Crystal record: La3YSc4S12 (Pm)

This crystal was modelled from YInO3 (Pnma) by replacing O by S, then replacing 75% of the Y by La in an ordered pattern, then replacing In by Sc.

We optimised the atoms and lattice with plane-wave r2SCAN in our DFT code, keeping the symmetry. We then ran the hybrid HSE06 (our DFT code) on the result. For comparison we relaxed it with PBEsol (our DFT code).

Computing times, on virtual CPUs of a shared AMD EPYC server
Method | k-points | One run
r2SCAN (our DFT code) | 3×2×4 | 92 s on 1 CPU
PBEsol (our DFT code) | 3×2×4 | 72 s on 1 CPU
MS0 (VASP) | 3×2×4 | not given
rSCAN (VASP) | 3×2×4 | not given
HSE06 (our DFT code) | 2×1×2 | 57 s on 1 CPU
DSH (VASP) | 2×1×2 | not given
One run is the wall time to compute the 20-atom cell from scratch, at fixed geometry with those k-points, plus any analysis of its bands, orbitals and charges, which differs between methods. One run of DSH (VASP) leaves out the run for its permittivity.

The formation energy's elemental references include the S8 molecule.

The crystal is monoclinic (Pm). Its primitive cell in POSCAR format:
La3YSc4S12
1.0
7.1617 0 -0.0203
0 9.609 0
-0.0184 0 6.5376
S La Y Sc
12 3 1 4
Direct
0.467 0.25 0.6441
0.5276 0.75 0.3844
0.0347 0.75 0.1175
0.9503 0.25 0.8802
0.1879 0.555 0.6785
0.8063 0.4359 0.3131
0.3194 0.4337 0.1754
0.6922 0.5601 0.8162
0.6922 0.9399 0.8162
0.3194 0.0663 0.1754
0.8063 0.0641 0.3131
0.1879 0.945 0.6785
0.0962 0.25 0.4716
0.9056 0.75 0.5333
0.4091 0.75 0.9642
0.5962 0.25 0.0402
0.9996 0.0024 0.9992
0.5014 0.0034 0.4999
0.5014 0.4966 0.4999
0.9996 0.4976 0.9992

Band gap (eV): r2SCAN gives 2.09, HSE06 gives 2.80, PBEsol gives 1.61
Formation energy (eV/atom): r2SCAN gives −2.399, PBEsol gives −2.130
Volume per atom (Å³): r2SCAN gives 22.49, PBEsol gives 21.62
Mean static permittivity: r2SCAN gives 21.4, PBEsol gives 22.8
Bulk modulus (GPa): PBEsol gives 79
Harmonic-mean electron mass (m_e): r2SCAN gives 0.978

In r2SCAN the gap is direct; the valence edge is mainly S p; the conduction edge is mainly Sc d.

At 0 K, r2SCAN finds no imaginary vibration at the zone centre.